Relaxed structures: Ga8TeSe7

A uniaxial stress strained Ga8TeSe7 along [11-20]. Positive strain is tensile. Indices refer to the conventional cell of the ordered crystal (P3m1). The atoms and the rest of the lattice relaxed, so that the only stress is the imposed one.

Ga8TeSe7 (P3m1), relaxed in r2SCAN+D3(BJ):
{"group": "P3m1", "cell": {"a": 3.797, "c": 32.413}, "sites": [["Ga", "1a", 0, 0, 0.034], ["Ga", "1a", 0, 0, 0.4658], ["Ga", "1a", 0, 0, 0.5408], ["Ga", "1a", 0, 0, 0.959], ["Ga", "1b", "1/3", "2/3", 0.219], ["Ga", "1b", "1/3", "2/3", 0.2936], ["Ga", "1c", "2/3", "1/3", 0.7119], ["Ga", "1c", "2/3", "1/3", 0.7869], ["Se", "1a", 0, 0, 0.3287], ["Se", "1a", 0, 0, 0.677], ["Se", "1a", 0, 0, 0.822], ["Se", "1b", "1/3", "2/3", 0.4308], ["Se", "1b", "1/3", "2/3", 0.5758], ["Se", "1c", "2/3", "1/3", 0.0691], ["Se", "1c", "2/3", "1/3", 0.924], ["Te", "1a", 0, 0, 0.1765]]}

Ga8TeSe7 (P3m1), relaxed in rVV10:
{"group": "P3m1", "cell": {"a": 3.889, "c": 32.31}, "sites": [["Ga", "1a", 0, 0, 0.035], ["Ga", "1a", 0, 0, 0.4651], ["Ga", "1a", 0, 0, 0.5419], ["Ga", "1a", 0, 0, 0.9583], ["Ga", "1b", "1/3", "2/3", 0.2179], ["Ga", "1b", "1/3", "2/3", 0.2943], ["Ga", "1c", "2/3", "1/3", 0.7109], ["Ga", "1c", "2/3", "1/3", 0.7876], ["Se", "1a", 0, 0, 0.3303], ["Se", "1a", 0, 0, 0.675], ["Se", "1a", 0, 0, 0.8235], ["Se", "1b", "1/3", "2/3", 0.4293], ["Se", "1b", "1/3", "2/3", 0.5778], ["Se", "1c", "2/3", "1/3", 0.071], ["Se", "1c", "2/3", "1/3", 0.9224], ["Te", "1a", 0, 0, 0.1746]]}

Ga8TeSe7 (P3m1), -1.5% uniaxial strain along [11-20], relaxed in r2SCAN+D3(BJ):
{"group": "Cm", "cell": {"a": 6.599, "b": 3.74, "c": 32.509, "beta": 90.01}, "sites": [["Ga", "2a", 0.0004, 0, 0.4659], ["Ga", "2a", 0.0005, 0, 0.5406], ["Ga", "2a", 0.1672, 0.5, 0.2935], ["Ga", "2a", 0.1685, 0.5, 0.2191], ["Ga", "2a", 0.3321, 0, 0.7121], ["Ga", "2a", 0.3324, 0, 0.7869], ["Ga", "2a", 0.4996, 0.5, 0.0339], ["Ga", "2a", 0.4996, 0.5, 0.9591], ["Se", "2a", 0.0004, 0, 0.6769], ["Se", "2a", 0.0008, 0, 0.8221], ["Se", "2a", 0.1688, 0.5, 0.4307], ["Se", "2a", 0.1689, 0.5, 0.5759], ["Se", "2a", 0.3312, 0, 0.9239], ["Se", "2a", 0.3312, 0, 0.0692], ["Se", "2a", 0.4988, 0.5, 0.3288], ["Te", "2a", 0.4995, 0.5, 0.1764]]}

Ga8TeSe7 (P3m1), -1.5% uniaxial strain along [11-20], relaxed in rVV10:
{"group": "Cm", "cell": {"a": 6.759, "b": 3.831, "c": 32.42, "beta": 90.0}, "sites": [["Ga", "2a", 0.0011, 0, 0.4652], ["Ga", "2a", 0.0012, 0, 0.5417], ["Ga", "2a", 0.1671, 0.5, 0.2942], ["Ga", "2a", 0.1686, 0.5, 0.2181], ["Ga", "2a", 0.3321, 0, 0.711], ["Ga", "2a", 0.3324, 0, 0.7875], ["Ga", "2a", 0.4989, 0.5, 0.0348], ["Ga", "2a", 0.4989, 0.5, 0.9584], ["Se", "2a", 0.0003, 0, 0.675], ["Se", "2a", 0.0008, 0, 0.8236], ["Se", "2a", 0.1694, 0.5, 0.4292], ["Se", "2a", 0.1696, 0.5, 0.5778], ["Se", "2a", 0.3306, 0, 0.071], ["Se", "2a", 0.3306, 0, 0.9223], ["Se", "2a", 0.4989, 0.5, 0.3304], ["Te", "2a", 0.4996, 0.5, 0.1746]]}

Ga8TeSe7 (P3m1), -0.75% uniaxial strain along [11-20], relaxed in r2SCAN+D3(BJ):
{"group": "Cm", "cell": {"a": 6.588, "b": 3.769, "c": 32.467, "beta": 90.01}, "sites": [["Ga", "2a", 0.0002, 0, 0.4658], ["Ga", "2a", 0.0003, 0, 0.5407], ["Ga", "2a", 0.1669, 0.5, 0.2936], ["Ga", "2a", 0.1677, 0.5, 0.219], ["Ga", "2a", 0.3327, 0, 0.712], ["Ga", "2a", 0.3329, 0, 0.7869], ["Ga", "2a", 0.4997, 0.5, 0.9591], ["Ga", "2a", 0.4997, 0.5, 0.0339], ["Se", "2a", 0.0002, 0, 0.677], ["Se", "2a", 0.0004, 0, 0.822], ["Se", "2a", 0.1678, 0.5, 0.4308], ["Se", "2a", 0.1679, 0.5, 0.5758], ["Se", "2a", 0.3322, 0, 0.924], ["Se", "2a", 0.3322, 0, 0.0691], ["Se", "2a", 0.4994, 0.5, 0.3287], ["Te", "2a", 0.4998, 0.5, 0.1765]]}

Ga8TeSe7 (P3m1), -0.75% uniaxial strain along [11-20], relaxed in rVV10:
{"group": "Cm", "cell": {"a": 6.748, "b": 3.86, "c": 32.361, "beta": 90.0}, "sites": [["Ga", "2a", 0.0002, 0, 0.4652], ["Ga", "2a", 0.0003, 0, 0.5418], ["Ga", "2a", 0.1668, 0.5, 0.2943], ["Ga", "2a", 0.1676, 0.5, 0.218], ["Ga", "2a", 0.3327, 0, 0.7109], ["Ga", "2a", 0.333, 0, 0.7875], ["Ga", "2a", 0.4998, 0.5, 0.0349], ["Ga", "2a", 0.4998, 0.5, 0.9583], ["Se", "2a", 0.0002, 0, 0.675], ["Se", "2a", 0.0005, 0, 0.8236], ["Se", "2a", 0.1677, 0.5, 0.4292], ["Se", "2a", 0.1678, 0.5, 0.5778], ["Se", "2a", 0.3322, 0, 0.9224], ["Se", "2a", 0.3323, 0, 0.071], ["Se", "2a", 0.4993, 0.5, 0.3304], ["Te", "2a", 0.4998, 0.5, 0.1746]]}

Ga8TeSe7 (P3m1), +0.75% uniaxial strain along [11-20], relaxed in r2SCAN+D3(BJ):
{"group": "Cm", "cell": {"a": 6.565, "b": 3.826, "c": 32.362, "beta": 90.0}, "sites": [["Ga", "2a", 0.0013, 0, 0.4658], ["Ga", "2a", 0.0013, 0, 0.5409], ["Ga", "2a", 0.1659, 0.5, 0.7118], ["Ga", "2a", 0.166, 0.5, 0.787], ["Ga", "2a", 0.3337, 0, 0.2937], ["Ga", "2a", 0.3344, 0, 0.2189], ["Ga", "2a", 0.4987, 0.5, 0.9589], ["Ga", "2a", 0.4988, 0.5, 0.0341], ["Se", "2a", 0.0001, 0, 0.677], ["Se", "2a", 0.0003, 0, 0.8219], ["Se", "2a", 0.1645, 0.5, 0.924], ["Se", "2a", 0.1645, 0.5, 0.069], ["Se", "2a", 0.3355, 0, 0.4309], ["Se", "2a", 0.3355, 0, 0.5759], ["Se", "2a", 0.4995, 0.5, 0.3287], ["Te", "2a", 0.4999, 0.5, 0.1765]]}

Ga8TeSe7 (P3m1), +0.75% uniaxial strain along [11-20], relaxed in rVV10:
{"group": "Cm", "cell": {"a": 6.725, "b": 3.919, "c": 32.261, "beta": 90.0}, "sites": [["Ga", "2a", 0.0002, 0, 0.4651], ["Ga", "2a", 0.0003, 0, 0.542], ["Ga", "2a", 0.166, 0.5, 0.7107], ["Ga", "2a", 0.1663, 0.5, 0.7876], ["Ga", "2a", 0.3335, 0, 0.2944], ["Ga", "2a", 0.3343, 0, 0.2178], ["Ga", "2a", 0.4998, 0.5, 0.0351], ["Ga", "2a", 0.4998, 0.5, 0.9582], ["Se", "2a", 0.0002, 0, 0.6751], ["Se", "2a", 0.0005, 0, 0.8235], ["Se", "2a", 0.1656, 0.5, 0.9225], ["Se", "2a", 0.1656, 0.5, 0.071], ["Se", "2a", 0.3344, 0, 0.4293], ["Se", "2a", 0.3345, 0, 0.5778], ["Se", "2a", 0.4993, 0.5, 0.3303], ["Te", "2a", 0.4998, 0.5, 0.1747]]}

Ga8TeSe7 (P3m1), +1.5% uniaxial strain along [11-20], relaxed in r2SCAN+D3(BJ):
{"group": "Cm", "cell": {"a": 6.553, "b": 3.854, "c": 32.301, "beta": 90.01}, "sites": [["Ga", "2a", 0.0091, 0, 0.4591], ["Ga", "2a", 0.0091, 0, 0.5344], ["Ga", "2a", 0.165, 0.5, 0.2129], ["Ga", "2a", 0.1652, 0.5, 0.2882], ["Ga", "2a", 0.3348, 0, 0.7063], ["Ga", "2a", 0.336, 0, 0.7813], ["Ga", "2a", 0.4905, 0.5, 0.9658], ["Ga", "2a", 0.4905, 0.5, 0.0411], ["Se", "2a", 0, 0, 0.178], ["Se", "2a", 0.0003, 0, 0.3229], ["Se", "2a", 0.1555, 0.5, 0.9309], ["Se", "2a", 0.1555, 0.5, 0.0758], ["Se", "2a", 0.3441, 0, 0.4242], ["Se", "2a", 0.3442, 0, 0.5692], ["Se", "2a", 0.4999, 0.5, 0.6714], ["Te", "2a", 0.0002, 0, 0.8236]]}

Ga8TeSe7 (P3m1), +1.5% uniaxial strain along [11-20], relaxed in rVV10:
{"group": "Cm", "cell": {"a": 6.712, "b": 3.948, "c": 32.184, "beta": 90.02}, "sites": [["Ga", "2a", 0.0096, 0, 0.4579], ["Ga", "2a", 0.0097, 0, 0.535], ["Ga", "2a", 0.1651, 0.5, 0.2122], ["Ga", "2a", 0.1655, 0.5, 0.2893], ["Ga", "2a", 0.3347, 0, 0.7055], ["Ga", "2a", 0.3359, 0, 0.7823], ["Ga", "2a", 0.4899, 0.5, 0.9648], ["Ga", "2a", 0.4899, 0.5, 0.0419], ["Se", "2a", 0, 0, 0.1765], ["Se", "2a", 0.0006, 0, 0.325], ["Se", "2a", 0.1549, 0.5, 0.929], ["Se", "2a", 0.155, 0.5, 0.0776], ["Se", "2a", 0.3445, 0, 0.4222], ["Se", "2a", 0.3447, 0, 0.5707], ["Se", "2a", 0.4998, 0.5, 0.6697], ["Te", "2a", 0.0001, 0, 0.8254]]}

Ga8TeSe7 (P3m1), +1.5% uniaxial strain along [11-20], other dimensions held, relaxed in r2SCAN+D3(BJ):
{"group": "Cm", "cell": {"a": 6.577, "b": 3.854, "c": 32.409, "beta": 90.0}, "sites": [["Ga", "2a", 0.0047, 0, 0.541], ["Ga", "2a", 0.0047, 0, 0.4659], ["Ga", "2a", 0.1656, 0.5, 0.7868], ["Ga", "2a", 0.1656, 0.5, 0.7117], ["Ga", "2a", 0.334, 0, 0.2939], ["Ga", "2a", 0.3354, 0, 0.2191], ["Ga", "2a", 0.4951, 0.5, 0.0339], ["Ga", "2a", 0.4951, 0.5, 0.9587], ["Se", "2a", 0.0002, 0, 0.8215], ["Se", "2a", 0.0003, 0, 0.6771], ["Se", "2a", 0.1604, 0.5, 0.0686], ["Se", "2a", 0.1604, 0.5, 0.9241], ["Se", "2a", 0.3394, 0, 0.5757], ["Se", "2a", 0.3394, 0, 0.4313], ["Se", "2a", 0.4994, 0.5, 0.3286], ["Te", "2a", 0.0001, 0, 0.177]]}

Ga8TeSe7 (P3m1), +1.5% uniaxial strain along [11-20], other dimensions held, relaxed in rVV10:
{"group": "Cm", "cell": {"a": 6.737, "b": 3.948, "c": 32.309, "beta": 90.0}, "sites": [["Ga", "2a", 0.0024, 0, 0.465], ["Ga", "2a", 0.0024, 0, 0.5419], ["Ga", "2a", 0.1657, 0.5, 0.7108], ["Ga", "2a", 0.1659, 0.5, 0.7877], ["Ga", "2a", 0.3338, 0, 0.2944], ["Ga", "2a", 0.3351, 0, 0.2178], ["Ga", "2a", 0.4975, 0.5, 0.9582], ["Ga", "2a", 0.4975, 0.5, 0.0351], ["Se", "2a", 0.0003, 0, 0.6753], ["Se", "2a", 0.0006, 0, 0.8233], ["Se", "2a", 0.1628, 0.5, 0.9228], ["Se", "2a", 0.1629, 0.5, 0.0707], ["Se", "2a", 0.337, 0, 0.4296], ["Se", "2a", 0.3371, 0, 0.5775], ["Se", "2a", 0.4992, 0.5, 0.33], ["Te", "2a", 0.4998, 0.5, 0.1749]]}
